Relaxed structures: Ni6AuIn4Bi

In Ni6AuIn4Bi, one In atom in 12 (site 2 of 3) was replaced by Cd, Sn or Pb. All runs used one cell of 36 atoms, in which the atoms and the lattice relaxed.

Ni6AuIn4Bi (P-6m2), relaxed in r2SCAN (our DFT code):
{"group": "P-6m2", "cell": {"a": 5.216, "c": 8.709}, "sites": [["Au", "1c", "1/3", "2/3", 0], ["Bi", "1d", "1/3", "2/3", 0.5], ["In", "1e", "2/3", "1/3", 0], ["In", "1f", "2/3", "1/3", 0.5], ["In", "2g", 0, 0, 0.23], ["Ni", "6n", 0.5011, 0.0023, 0.249]]}

Ni6AuIn4Bi (P-6m2), relaxed in PBEsol (our DFT code):
{"group": "P-6m2", "cell": {"a": 5.188, "c": 8.664}, "sites": [["Au", "1c", "1/3", "2/3", 0], ["Bi", "1d", "1/3", "2/3", 0.5], ["In", "1e", "2/3", "1/3", 0], ["In", "1f", "2/3", "1/3", 0.5], ["In", "2g", 0, 0, 0.2294], ["Ni", "6n", 0.5011, 0.0022, 0.2489]]}

Ni6AuIn4Bi (P-6m2), relaxed in BEEF-vdW (VASP):
{"group": "P-6m2", "cell": {"a": 5.32, "c": 8.882}, "sites": [["Au", "1c", "1/3", "2/3", 0], ["Bi", "1d", "1/3", "2/3", 0.5], ["In", "1e", "2/3", "1/3", 0], ["In", "1f", "2/3", "1/3", 0.5], ["In", "2g", 0, 0, 0.2305], ["Ni", "6n", 0.5018, 0.0035, 0.2491]]}

Ni6AuIn4Bi (P-6m2), relaxed in HSE06 (our DFT code):
{"group": "P-6m2", "cell": {"a": 5.233, "c": 8.648}, "sites": [["Au", "1c", "1/3", "2/3", 0], ["Bi", "1d", "1/3", "2/3", 0.5], ["In", "1e", "2/3", "1/3", 0], ["In", "1f", "2/3", "1/3", 0.5], ["In", "2g", 0, 0, 0.2307], ["Ni", "6n", 0.5009, 0.0018, 0.251]]}

Cd substituting for In (site 2 of 3) in Ni6AuIn4Bi (P-6m2), 1 in 12, relaxed in r2SCAN (our DFT code):
{"group": "P31m", "cell": {"a": 9.043, "c": 8.685}, "sites": [["Au", "3c", 0, 0.6676, 0.001], ["Bi", "3c", 0, 0.6687, 0.4987], ["Cd", "1a", 0, 0, 0.2247], ["In", "1a", 0, 0, 0.7695], ["In", "2b", "1/3", "2/3", 0.2302], ["In", "2b", "1/3", "2/3", 0.7699], ["In", "3c", 0, 0.3319, 0.0005], ["In", "3c", 0, 0.3344, 0.5002], ["Ni", "3c", 0, 0.499, 0.249], ["Ni", "3c", 0, 0.4996, 0.7512], ["Ni", "6d", 0.1658, 0.3334, 0.7512], ["Ni", "6d", 0.1663, 0.3358, 0.2494]]}

Cd substituting for In (site 2 of 3) in Ni6AuIn4Bi (P-6m2), 1 in 12, relaxed in PBEsol (our DFT code):
{"group": "P31m", "cell": {"a": 8.993, "c": 8.646}, "sites": [["Au", "3c", 0, 0.3328, 0.0009], ["Bi", "3c", 0, 0.3315, 0.4989], ["Cd", "1a", 0, 0, 0.2251], ["In", "1a", 0, 0, 0.77], ["In", "2b", "1/3", "2/3", 0.2294], ["In", "2b", "1/3", "2/3", 0.7706], ["In", "3c", 0, 0.6658, 0.5002], ["In", "3c", 0, 0.6683, 0.0005], ["Ni", "3c", 0, 0.5005, 0.7512], ["Ni", "3c", 0, 0.5011, 0.249], ["Ni", "6d", 0.1659, 0.8325, 0.7512], ["Ni", "6d", 0.1663, 0.831, 0.2493]]}

Cd substituting for In (site 2 of 3) in Ni6AuIn4Bi (P-6m2), 1 in 12, relaxed in BEEF-vdW (VASP):
{"group": "P31m", "cell": {"a": 9.229, "c": 8.858}, "sites": [["Au", "3c", 0, 0.3323, 0.001], ["Bi", "3c", 0, 0.3309, 0.4988], ["Cd", "1a", 0, 0, 0.2228], ["In", "1a", 0, 0, 0.77], ["In", "2b", "1/3", "2/3", 0.2305], ["In", "2b", "1/3", "2/3", 0.7692], ["In", "3c", 0, 0.6652, 0.5004], ["In", "3c", 0, 0.6675, 0.0005], ["Ni", "3c", 0, 0.5008, 0.7509], ["Ni", "3c", 0, 0.5014, 0.2494], ["Ni", "6d", 0.1651, 0.8316, 0.7511], ["Ni", "6d", 0.1657, 0.8294, 0.2497]]}

Cd substituting for In (site 2 of 3) in Ni6AuIn4Bi (P-6m2), 1 in 12, relaxed in HSE06 (our DFT code):
{"group": "P31m", "cell": {"a": 9.079, "c": 8.624}, "sites": [["Au", "3c", 0, 0.3321, 0.0011], ["Bi", "3c", 0, 0.3311, 0.4986], ["Cd", "1a", 0, 0, 0.2242], ["In", "1a", 0, 0, 0.7696], ["In", "2b", "1/3", "2/3", 0.2308], ["In", "2b", "1/3", "2/3", 0.769], ["In", "3c", 0, 0.6654, 0.5004], ["In", "3c", 0, 0.6677, 0.0006], ["Ni", "3c", 0, 0.5001, 0.749], ["Ni", "3c", 0, 0.5007, 0.2512], ["Ni", "6d", 0.166, 0.8326, 0.7492], ["Ni", "6d", 0.1668, 0.8302, 0.2516]]}

Sn substituting for In (site 2 of 3) in Ni6AuIn4Bi (P-6m2), 1 in 12, relaxed in r2SCAN (our DFT code):
{"group": "P31m", "cell": {"a": 9.017, "c": 8.742}, "sites": [["Au", "3c", 0, 0.6659, 0.0008], ["Bi", "3c", 0, 0.6654, 0.4989], ["In", "1a", 0, 0, 0.23], ["In", "2b", "1/3", "2/3", 0.231], ["In", "2b", "1/3", "2/3", 0.7692], ["In", "3c", 0, 0.3328, 0.4998], ["In", "3c", 0, 0.3343, 0.0006], ["Ni", "3c", 0, 0.4983, 0.2489], ["Ni", "3c", 0, 0.4986, 0.751], ["Ni", "6d", 0.1643, 0.3306, 0.7513], ["Ni", "6d", 0.1653, 0.3334, 0.2491], ["Sn", "1a", 0, 0, 0.7669]]}

Sn substituting for In (site 2 of 3) in Ni6AuIn4Bi (P-6m2), 1 in 12, relaxed in PBEsol (our DFT code):
{"group": "P31m", "cell": {"a": 8.972, "c": 8.693}, "sites": [["Au", "3c", 0, 0.3337, 0.9992], ["Bi", "3c", 0, 0.3345, 0.501], ["In", "1a", 0, 0, 0.7717], ["In", "2b", "1/3", "2/3", 0.2286], ["In", "2b", "1/3", "2/3", 0.7712], ["In", "3c", 0, 0.6657, 0.9994], ["In", "3c", 0, 0.6672, 0.5001], ["Ni", "3c", 0, 0.5013, 0.249], ["Ni", "3c", 0, 0.5015, 0.751], ["Ni", "6d", 0.1645, 0.8336, 0.2487], ["Ni", "6d", 0.1654, 0.832, 0.7509], ["Sn", "1a", 0, 0, 0.2316]]}

Sn substituting for In (site 2 of 3) in Ni6AuIn4Bi (P-6m2), 1 in 12, relaxed in BEEF-vdW (VASP):
{"group": "P31m", "cell": {"a": 9.197, "c": 8.916}, "sites": [["Au", "3c", 0, 0.666, 0.9991], ["Bi", "3c", 0, 0.6658, 0.5011], ["In", "1a", 0, 0, 0.7719], ["In", "2b", "1/3", "2/3", 0.2324], ["In", "2b", "1/3", "2/3", 0.7678], ["In", "3c", 0, 0.3328, 0.5], ["In", "3c", 0, 0.3347, 0.9994], ["Ni", "3c", 0, 0.4978, 0.7509], ["Ni", "3c", 0, 0.498, 0.2492], ["Ni", "6d", 0.1637, 0.3303, 0.2486], ["Ni", "6d", 0.1647, 0.3334, 0.7509], ["Sn", "1a", 0, 0, 0.2314]]}

Sn substituting for In (site 2 of 3) in Ni6AuIn4Bi (P-6m2), 1 in 12, relaxed in HSE06 (our DFT code):
{"group": "P31m", "cell": {"a": 9.042, "c": 8.685}, "sites": [["Au", "3c", 0, 0.6662, 0.9991], ["Bi", "3c", 0, 0.6657, 0.5011], ["In", "1a", 0, 0, 0.7717], ["In", "2b", "1/3", "2/3", 0.2313], ["In", "2b", "1/3", "2/3", 0.769], ["In", "3c", 0, 0.3328, 0.5001], ["In", "3c", 0, 0.3345, 0.9992], ["Ni", "3c", 0, 0.4986, 0.7489], ["Ni", "3c", 0, 0.4988, 0.2512], ["Ni", "6d", 0.1643, 0.33, 0.2507], ["Ni", "6d", 0.1656, 0.3334, 0.7487], ["Sn", "1a", 0, 0, 0.2327]]}

Pb substituting for In (site 2 of 3) in Ni6AuIn4Bi (P-6m2), 1 in 12, relaxed in r2SCAN (our DFT code):
{"group": "P31m", "cell": {"a": 9.046, "c": 8.727}, "sites": [["Au", "3c", 0, 0.667, 0.0007], ["Bi", "3c", 0, 0.6665, 0.4989], ["In", "1a", 0, 0, 0.2296], ["In", "2b", "1/3", "2/3", 0.2308], ["In", "2b", "1/3", "2/3", 0.7699], ["In", "3c", 0, 0.3339, 0.4996], ["In", "3c", 0, 0.336, 0.0008], ["Ni", "3c", 0, 0.4988, 0.2494], ["Ni", "3c", 0, 0.4992, 0.7511], ["Ni", "6d", 0.1651, 0.3333, 0.2486], ["Ni", "6d", 0.1667, 0.3364, 0.7511], ["Pb", "1a", 0, 0, 0.7693]]}

Pb substituting for In (site 2 of 3) in Ni6AuIn4Bi (P-6m2), 1 in 12, relaxed in PBEsol (our DFT code):
{"group": "P31m", "cell": {"a": 8.999, "c": 8.682}, "sites": [["Au", "3c", 0, 0.3329, 0.9993], ["Bi", "3c", 0, 0.3335, 0.501], ["In", "1a", 0, 0, 0.7713], ["In", "2b", "1/3", "2/3", 0.229], ["In", "2b", "1/3", "2/3", 0.7702], ["In", "3c", 0, 0.6643, 0.9993], ["In", "3c", 0, 0.6663, 0.5004], ["Ni", "3c", 0, 0.5008, 0.2489], ["Ni", "3c", 0, 0.5011, 0.7506], ["Ni", "6d", 0.1652, 0.8319, 0.7514], ["Ni", "6d", 0.1669, 0.8305, 0.249], ["Pb", "1a", 0, 0, 0.2297]]}

Pb substituting for In (site 2 of 3) in Ni6AuIn4Bi (P-6m2), 1 in 12, relaxed in BEEF-vdW (VASP):
{"group": "P31m", "cell": {"a": 9.23, "c": 8.899}, "sites": [["Au", "3c", 0, 0.6675, 0.9993], ["Bi", "3c", 0, 0.6671, 0.5011], ["In", "1a", 0, 0, 0.7706], ["In", "2b", "1/3", "2/3", 0.2315], ["In", "2b", "1/3", "2/3", 0.768], ["In", "3c", 0, 0.3341, 0.5004], ["In", "3c", 0, 0.3362, 0.9993], ["Ni", "3c", 0, 0.4985, 0.7505], ["Ni", "3c", 0, 0.4989, 0.2491], ["Ni", "6d", 0.1644, 0.3334, 0.7513], ["Ni", "6d", 0.1665, 0.3372, 0.2491], ["Pb", "1a", 0, 0, 0.2287]]}

Pb substituting for In (site 2 of 3) in Ni6AuIn4Bi (P-6m2), 1 in 12, relaxed in HSE06 (our DFT code):
{"group": "P31m", "cell": {"a": 9.071, "c": 8.672}, "sites": [["Au", "3c", 0, 0.6673, 0.0008], ["Bi", "3c", 0, 0.6664, 0.4988], ["In", "1a", 0, 0, 0.2293], ["In", "2b", "1/3", "2/3", 0.2314], ["In", "2b", "1/3", "2/3", 0.7689], ["In", "3c", 0, 0.3337, 0.4997], ["In", "3c", 0, 0.3361, 0.0009], ["Ni", "3c", 0, 0.499, 0.2515], ["Ni", "3c", 0, 0.4993, 0.7489], ["Ni", "6d", 0.1653, 0.3333, 0.2508], ["Ni", "6d", 0.1668, 0.3358, 0.749], ["Pb", "1a", 0, 0, 0.7691]]}
